Tetragonal Sr2ZrRuO6 from first principles

This crystal was built from Sr2ZrRuO6 (I4/m; itself made from SrRuO3 by substitution) by rearranging the Zr and Ru atoms into a pattern of space group P4/mbm.

How was it computed?
The geometry is from LDA (VASP, 520 eV cutoff) under symmetry constraints. Values from the machine-learned potential MACE-MPA-0 follow a separate relaxation.

Computing times, on virtual CPUs of a shared server
Method | k-points | One run
LDA (VASP) | 6×6×4 | 2.6 min on 4 CPUs
MS2 (VASP) | 6×6×4 | 7.9 min on 8 CPUs
MACE-MPA-0 | n/a | under 1 s on 1 CPU
One run is the wall time to compute the 20-atom cell from scratch, at fixed geometry with those k-points, plus any analysis of its bands, orbitals and charges, which differs between methods.

The density of states is a broadened average over interpolated bands, and can be 20% or more from the value at the Fermi level itself.

Where are the atoms?
{"space_group": "P4/mbm (No. 127)", "abc_angstrom": [5.527, 5.527, 8.091], "angles": [90, 90, 90], "sites": [["O", "4h", 0.2379, 0.2621, 0.5], ["O", "4g", 0.325, 0.175, 0], ["O", "4e", 0, 0, 0.2552], ["Sr", "4f", 0, 0.5, 0.2623], ["Zr", "2a", 0, 0, 0], ["Ru", "2b", 0, 0, 0.5]]}

What is known of its stability?
At 0 K, MACE-MPA-0 finds a vibration that is very soft or unstable. In LDA another ordering, of space group I4/m, lies 11 meV/atom lower.

What does the calculation predict?
Property | LDA | MACE-MPA-0
Formation energy (eV/atom) | −2.962 | −2.656
Volume per atom (Å³) | 12.36 | 13.45
Density of states within 0.4 eV of E_F (states/eV per atom) | 0.36 | n/a

It has no band gap in LDA, and the states at the Fermi level are mainly Ru d and O p.